Crystal record: ZrPbH3 (Cmcm)

ZrPbH3 was modelled from ZrSnH3 (Cmcm; itself made from ZrCoH3 by substitution) by replacing Sn by Pb.

Structure relaxed by PBE in the program Quantum ESPRESSO. Relaxed separately: the machine-learned potential PET-MAD-S 1.6.

Computing times, on virtual CPUs of a shared server
Method | k-points | One run
PBE (Quantum ESPRESSO) | 8×8×5 | 2.3 min on 2 CPUs
TPSS (VASP) | 8×8×5 | not given
PET-MAD-S 1.6 | n/a | under 1 s on 1 CPU
One run is the wall time to compute the 10-atom cell from scratch, at fixed geometry with those k-points, plus any analysis of its bands, orbitals and charges, which differs between methods.

A machine-learned potential finds that this structure, once disturbed, distorts and gains at least 41 meV per atom. The density of states is a broadened average over interpolated bands, and can be 20% or more from the value at the Fermi level itself.

Property | PBE | PET-MAD-S 1.6
Formation energy (eV/atom) | −0.100 | −0.164
Volume per atom (Å³) | 13.04 | 13.32
Density of states within 0.4 eV of E_F (states/eV per atom) | 0.22 | n/a

It has no band gap in PBE, and the states at the Fermi level are mainly Zr d.

At 0 K, PET-MAD-S 1.6 finds it unstable, with imaginary vibration at the zone centre (down to 168i cm⁻¹).

data_ZrPbH3
_symmetry_space_group_name_H-M 'Cmcm'
_symmetry_Int_Tables_number 63
_cell_length_a 3.793
_cell_length_b 11.794
_cell_length_c 5.829
_cell_angle_alpha 90
_cell_angle_beta 90
_cell_angle_gamma 90
loop_
_atom_site_label
_atom_site_fract_x
_atom_site_fract_y
_atom_site_fract_z
H1 0 0.3979 0.25
H2 0 0.7006 0.0767
Zr1 0 0.234 0.25
Pb1 0 0.0447 0.75